Relaxed structures: W4Se7Te

The amount of Bi in W4Se7Te was varied, by putting it in place of one W atom (site 3 of 4) in cells of 24 and 12 atoms. In each cell the atoms and the lattice relaxed.

Bi substituting for W (site 3 of 4) in W4Se7Te (Pm), 12.5% Bi, relaxed in r2SCAN+D3(BJ) (VASP):
24
Lattice="5.9169 3.3676 0.0129 -5.9169 3.3676 -0.0129 0.0286 -3.3676 13.3855" pbc="T T T"
Te -3.851 3.13 1.396
Te 2.066 3.606 1.409
Se -0.988 1.684 1.739
Se -1.006 5.051 1.815
W -1.951 3.315 3.413
W 3.966 3.42 3.426
W 0.93 5.051 3.458
Bi 1.106 1.684 3.663
Se 4.892 1.684 5.05
Se -1.128 1.684 5.185
Se -3.796 3.155 5.214
Se 2.121 3.581 5.227
Se -1.973 -0.006 8.331
Se -4.936 1.684 8.328
Se 0.986 1.684 8.334
Se -1.973 3.374 8.331
W -0.986 -1.684 9.974
W -3.943 0.001 9.963
W 1.974 -0.001 9.975
W -0.991 1.684 9.959
Se 0.978 -1.684 11.609
Se -1.974 0.003 11.603
Se 3.943 -0.003 11.615
Se 0.964 1.684 11.594

Bi substituting for W (site 3 of 4) in W4Se7Te (Pm), 12.5% Bi, relaxed in PBE+D3(BJ) (VASP):
24
Lattice="5.8699 3.3361 0.0118 -5.8699 3.3361 -0.0118 0.0265 -3.3361 13.1149" pbc="T T T"
Te -3.82 3.188 1.308
Te 2.05 3.484 1.32
Se -1.097 1.668 1.59
Se -0.956 5.004 1.709
W -1.917 3.317 3.344
W 3.953 3.356 3.356
W 0.968 5.004 3.381
Bi 0.973 1.668 3.552
Se 4.896 1.668 5.009
Se -3.752 3.139 5.144
Se -1.179 1.668 5.193
Se 2.118 3.534 5.156
Se -1.952 -0.01 8.117
Se -4.892 1.668 8.115
Se 0.986 1.668 8.116
Se -1.952 3.346 8.117
W -0.971 -1.668 9.784
W -3.904 0 9.771
W 1.966 0 9.783
W -0.975 1.668 9.762
Se 0.975 -1.668 11.438
Se -1.95 0.006 11.433
Se 3.919 -0.006 11.445
Se 0.96 1.668 11.425

Bi substituting for W (site 3 of 4) in W4Se7Te (Pm), 25% Bi, spin-polarized, relaxed in r2SCAN+D3(BJ) (VASP):
12
Lattice="0 -3.3508 0 6.0442 0 -0.0479 -0.109 0 13.8532" pbc="T T T"
Te 2.076 0 1.192
Se 4.74 -1.675 1.938
W 3.806 0 3.58
Bi 1.119 -1.675 3.74
Se 4.731 -1.675 5.236
Se 2.101 0 5.627
Se 0.973 -1.675 8.645
Se 4 0 8.618
W 5.028 -1.675 10.236
W 2.013 0 10.26
Se 0.997 -1.675 11.887
Se 4.028 0 11.874

Bi substituting for W (site 3 of 4) in W4Se7Te (Pm), 25% Bi, spin-polarized, relaxed in PBE+D3(BJ) (VASP):
12
Lattice="0 -3.3323 0 5.9808 0 -0.0468 -0.1074 0 13.5944" pbc="T T T"
Te 2.05 0 1.103
Se 4.682 -1.666 1.841
W 3.766 0 3.521
Bi 1.088 -1.666 3.659
Se 4.672 -1.666 5.201
Se 2.08 0 5.593
Se 0.969 -1.666 8.432
Se 3.966 0 8.403
W 4.981 -1.666 10.043
W 2.002 0 10.067
Se 0.992 -1.666 11.714
Se 3.994 0 11.707
